Relaxed structures: RbKCd2As2

In RbKCd2As2, every Rb atom was replaced by Na or Cs. Each began in the structure of RbKCd2As2, and the atoms and the lattice relaxed within its symmetry.

RbKCd2As2 (P4mm), relaxed in PBEsol (VASP):
{"group": "P4mm", "cell": {"a": 4.547, "c": 8.081}, "sites": [["As", "1a", 0, 0, 0.4449], ["As", "1b", 0.5, 0.5, 0.8469], ["Cd", "2c", 0, 0.5, 0.6471], ["K", "1b", 0.5, 0.5, 0.3087], ["Rb", "1a", 0, 0, 0.0018]]}

RbKCd2As2 (P4mm), relaxed in WC (SIESTA):
{"group": "P4mm", "cell": {"a": 4.532, "c": 8.058}, "sites": [["As", "1a", 0, 0, 0.4427], ["As", "1b", 0.5, 0.5, 0.8487], ["Cd", "2c", 0, 0.5, 0.6469], ["K", "1b", 0.5, 0.5, 0.3105], ["Rb", "1a", 0, 0, 0.0008]]}

NaKCd2As2 (P4mm), relaxed in PBEsol (VASP):
{"group": "P4mm", "cell": {"a": 4.443, "c": 7.683}, "sites": [["As", "1a", 0, 0, 0.4363], ["As", "1b", 0.5, 0.5, 0.8729], ["Cd", "2c", 0, 0.5, 0.653], ["K", "1b", 0.5, 0.5, 0.2945], ["Na", "1a", 0, 0, 0.9868]]}

NaKCd2As2 (P4mm), relaxed in WC (SIESTA):
{"group": "P4mm", "cell": {"a": 4.437, "c": 7.632}, "sites": [["As", "1a", 0, 0, 0.4341], ["As", "1b", 0.5, 0.5, 0.8752], ["Cd", "2c", 0, 0.5, 0.6534], ["K", "1b", 0.5, 0.5, 0.2961], ["Na", "1a", 0, 0, 0.9843]]}

CsKCd2As2 (P4mm), relaxed in PBEsol (VASP):
{"group": "P4mm", "cell": {"a": 4.561, "c": 8.459}, "sites": [["As", "1a", 0, 0, 0.4492], ["As", "1b", 0.5, 0.5, 0.8314], ["Cd", "2c", 0, 0.5, 0.6436], ["Cs", "1a", 0, 0, 0.0046], ["K", "1b", 0.5, 0.5, 0.324]]}

CsKCd2As2 (P4mm), relaxed in WC (SIESTA):
{"group": "P4mm", "cell": {"a": 4.547, "c": 8.364}, "sites": [["As", "1a", 0, 0, 0.4467], ["As", "1b", 0.5, 0.5, 0.8356], ["Cd", "2c", 0, 0.5, 0.644], ["Cs", "1a", 0, 0, 0.004], ["K", "1b", 0.5, 0.5, 0.3223]]}

CsKCd2As2 (P4mm), held on the lattice of RbKCd2As2, relaxed in r2SCAN (VASP):
{"group": "P4mm", "cell": {"a": 4.604, "c": 8.125}, "sites": [["As", "1a", 0, 0, 0.4476], ["As", "1b", 0.5, 0.5, 0.8382], ["Cd", "2c", 0, 0.5, 0.6447], ["Cs", "1a", 0, 0, 0.0112], ["K", "1b", 0.5, 0.5, 0.31]]}

CsKCd2As2 (P4mm), held on the lattice of RbKCd2As2, relaxed in PBEsol (VASP):
{"group": "P4mm", "cell": {"a": 4.547, "c": 8.081}, "sites": [["As", "1a", 0, 0, 0.4457], ["As", "1b", 0.5, 0.5, 0.8411], ["Cd", "2c", 0, 0.5, 0.645], ["Cs", "1a", 0, 0, 0.0092], ["K", "1b", 0.5, 0.5, 0.3106]]}

CsKCd2As2 (P4mm), held on the lattice of RbKCd2As2, relaxed in WC (SIESTA):
{"group": "P4mm", "cell": {"a": 4.532, "c": 8.057}, "sites": [["As", "1a", 0, 0, 0.4437], ["As", "1b", 0.5, 0.5, 0.8434], ["Cd", "2c", 0, 0.5, 0.6449], ["Cs", "1a", 0, 0, 0.0077], ["K", "1b", 0.5, 0.5, 0.312]]}
